Computed properties of Ag2HgSiS2Te2 (C2)

Ag2HgSiS2Te2 was modelled from Ag2HgSnS2Te2 (C2) by replacing Sn by Si.

We optimised the atoms and lattice with plane-wave r2SCAN in VASP, keeping the symmetry. We then ran G0W0@r2SCAN (VASP) on the result. For comparison we relaxed it with PBEsol (VASP).

Computing times, on virtual CPUs of a shared Intel Xeon server
Method | k-points | One run
r2SCAN (VASP) | 7×7×7 | not given
r2SCAN (GPAW) | 7×7×7 | 12 min on 8 CPUs
PBEsol (VASP) | 7×7×7 | not given
TPSS (VASP) | 7×7×7 | not given
TASK (VASP) | 7×7×7 | not given
HSE06 (VASP) | 4×4×4 | not given
G0W0@r2SCAN (VASP) | 3×3×3 | not given
evGW0@r2SCAN (VASP) | 2×2×2 | not given
One run is the wall time to compute the 8-atom cell from scratch, at fixed geometry with those k-points, plus any analysis of its bands, orbitals and charges, which differs between methods.

The G0W0@r2SCAN k-mesh misses a band edge, which was reached by a step of 0.14 eV along the r2SCAN bands. Spin-orbit coupling is left out of the properties listed below, though the crystal holds Hg and Te. The formation energy's elemental references include the S8 molecule.

The crystal is monoclinic, C2 (No. 5), with a = 13.239 Å, b = 5.949 Å, c = 5.897 Å, β = 114.6°. Its sites are S 4c (0.1026, 0.227, 0.367); Ag 4c (0.2529, 0.468, 0.682); Si 2b (0, 0.045, 1/2); Te 4c (0.3645, 0.288, 0.164); Hg 2a (0, 0.541, 0).

At 0 K, the machine-learned potential PET-MAD-S 1.6 finds a vibration that is very soft or unstable.

Property | r2SCAN | G0W0@r2SCAN | PBEsol
Band gap (eV) | 0.61 | 1.16 | 0.30
Formation energy (eV/atom) | −0.267 | n/a | −0.194
Volume per atom (Å³) | 26.39 | n/a | 25.55
Harmonic-mean electron mass (m_e) | 0.140 | n/a | 0.092
Harmonic-mean hole mass (m_e) | 0.85 | n/a | n/a

In r2SCAN the gap is indirect; the valence edge is mainly Te p, Ag d and S p. The self-consistent evGW0@r2SCAN in the program VASP gives a band gap of 1.14 eV.